Relaxed structures: Co2Pt2Ni3

Films of Co2Pt2Ni3 with (11-20) faces were cut to different thicknesses. Each has the bulk's composition, and bare surfaces. The in-plane lattice was held at the bulk's, and all atoms relaxed.

Co2Pt2Ni3 (R3m), spin-polarized, relaxed in r2SCAN:
{"group": "R3m", "cell": {"a": 2.613, "c": 43.689}, "sites": [["Co", "3a", 0, 0, 0.0019], ["Co", "3a", 0, 0, 0.857], ["Ni", "3a", 0, 0, 0.1464], ["Ni", "3a", 0, 0, 0.568], ["Ni", "3a", 0, 0, 0.7123], ["Pt", "3a", 0, 0, 0.2851], ["Pt", "3a", 0, 0, 0.4294]]}

The (11-20) surface of Co2Pt2Ni3 (R3m), 3.9 Å film, spin-polarized, relaxed in r2SCAN:
21
Lattice="14.6406 0.0071 0 -0.4687 4.5022 0 0 0 15.6006" pbc="T T F"
Pt 12.191 3.552 6.421
Pt 3.761 4.17 6.488
Ni 10.312 0.322 6.656
Ni 1.904 0.92 6.662
Co 8.212 1.638 6.72
Co -0.186 2.273 6.663
Ni 6.093 2.917 6.658
Ni 6.281 0.689 7.8
Pt 12.389 1.307 7.8
Pt 3.997 1.92 7.8
Ni 10.146 2.57 7.8
Ni 1.716 3.156 7.8
Co 7.961 3.884 7.8
Co -0.455 4.475 7.8
Ni 10.312 0.322 8.945
Ni 1.904 0.92 8.939
Co 8.212 1.638 8.881
Co -0.186 2.273 8.938
Ni 6.093 2.917 8.943
Pt 3.761 4.17 9.113
Pt 12.191 3.552 9.18

The (11-20) surface of Co2Pt2Ni3 (R3m), 3.9 Å film, spin-polarized, relaxed in PBEsol:
21
Lattice="14.5013 0 0 -0.4664 4.4802 0 0 0 15.6006" pbc="T T F"
Pt 12.067 3.51 6.453
Pt 3.729 4.169 6.467
Ni 10.21 0.311 6.655
Ni 1.891 0.94 6.664
Co 8.119 1.618 6.718
Co -0.167 2.241 6.692
Ni 6.027 2.897 6.66
Ni 6.22 0.656 7.8
Pt 12.271 1.27 7.8
Pt 3.961 1.928 7.8
Ni 10.028 2.56 7.8
Ni 1.71 3.188 7.8
Co 7.887 3.852 7.8
Co -0.45 4.458 7.8
Ni 10.21 0.311 8.946
Ni 1.891 0.94 8.936
Co 8.119 1.618 8.883
Co -0.167 2.241 8.908
Ni 6.027 2.897 8.94
Pt 12.067 3.51 9.148
Pt 3.729 4.169 9.133

The (11-20) surface of Co2Pt2Ni3 (R3m), 5.2 Å film, spin-polarized, relaxed in r2SCAN:
28
Lattice="14.6406 0.0071 0 -0.4687 4.5022 0 0 0 16.9009" pbc="T T F"
Pt 12.207 3.529 6.398
Pt 3.766 4.169 6.409
Ni 10.301 0.347 6.708
Ni 1.907 0.962 6.738
Co 8.195 1.619 6.832
Co -0.178 2.256 6.779
Ni 6.101 2.892 6.751
Ni 6.262 0.64 7.723
Pt 12.382 1.277 7.721
Pt 3.999 1.917 7.72
Ni 10.12 2.62 7.701
Ni 1.725 3.206 7.738
Co -0.433 4.482 7.733
Co 7.975 3.893 7.781
Co 8.209 1.641 9.12
Ni 10.354 0.369 9.2
Ni 1.959 0.955 9.163
Co -0.198 2.231 9.168
Ni 6.028 2.892 9.178
Pt 12.148 3.528 9.18
Pt 3.765 4.168 9.181
Co 0.056 0.005 10.122
Ni 6.335 0.641 10.15
Co 7.96 3.87 10.069
Ni 10.067 2.598 10.193
Ni 1.672 3.213 10.163
Pt 12.441 1.277 10.502
Pt 4 1.918 10.492

The (11-20) surface of Co2Pt2Ni3 (R3m), 6.5 Å film, spin-polarized, relaxed in r2SCAN:
35
Lattice="14.6406 0.0071 0 -0.4687 4.5022 0 0 0 18.2012" pbc="T T F"
Pt 12.196 3.538 6.422
Pt 3.776 4.176 6.422
Ni 10.275 0.315 6.727
Ni 1.909 0.953 6.73
Ni 6.11 2.912 6.733
Co 8.197 1.622 6.822
Co -0.168 2.271 6.754
Pt 12.382 1.289 7.682
Pt 4.005 1.924 7.681
Co 0.059 0.004 7.774
Ni 6.283 0.66 7.778
Ni 10.108 2.576 7.776
Ni 1.725 3.193 7.779
Co 7.951 3.876 7.842
Ni 10.303 0.336 9.101
Ni 1.903 0.939 9.101
Co 8.193 1.618 9.101
Co -0.154 2.265 9.101
Ni 6.081 2.895 9.101
Pt 12.165 3.549 9.101
Pt 3.769 4.174 9.101
Co 0.059 0.004 10.428
Ni 6.283 0.66 10.423
Ni 10.108 2.576 10.426
Ni 1.725 3.193 10.423
Co 7.951 3.876 10.359
Pt 12.382 1.289 10.519
Pt 4.005 1.924 10.52
Co 8.197 1.622 11.379
Co -0.168 2.271 11.447
Ni 10.275 0.315 11.474
Ni 1.909 0.953 11.472
Ni 6.11 2.912 11.468
Pt 12.196 3.538 11.779
Pt 3.776 4.176 11.779

The (11-20) surface of Co2Pt2Ni3 (R3m), 6.5 Å film, spin-polarized, relaxed in PBEsol:
35
Lattice="14.5013 0 0 -0.4664 4.4802 0 0 0 18.2012" pbc="T T F"
Pt 12.082 3.52 6.44
Pt 3.728 4.156 6.443
Ni 10.179 0.304 6.733
Ni 1.884 0.942 6.737
Ni 6.054 2.902 6.738
Co 8.119 1.617 6.814
Co -0.165 2.242 6.756
Pt 12.266 1.277 7.69
Pt 3.968 1.917 7.693
Ni 6.239 0.654 7.783
Ni 10.004 2.559 7.78
Ni 1.693 3.185 7.784
Co -0.415 4.471 7.813
Co 7.881 3.849 7.863
Ni 10.211 0.338 9.101
Ni 1.891 0.95 9.101
Co 8.112 1.607 9.101
Co -0.148 2.251 9.101
Ni 6.021 2.871 9.101
Pt 12.038 3.522 9.101
Pt 3.733 4.156 9.101
Co 7.881 3.849 10.339
Ni 6.239 0.654 10.418
Ni 10.004 2.559 10.421
Ni 1.693 3.185 10.417
Co -0.415 4.471 10.388
Pt 12.266 1.277 10.512
Pt 3.968 1.917 10.508
Co 8.119 1.617 11.387
Co -0.165 2.242 11.445
Ni 10.179 0.304 11.469
Ni 1.884 0.942 11.464
Ni 6.054 2.902 11.464
Pt 12.082 3.52 11.761
Pt 3.728 4.156 11.758
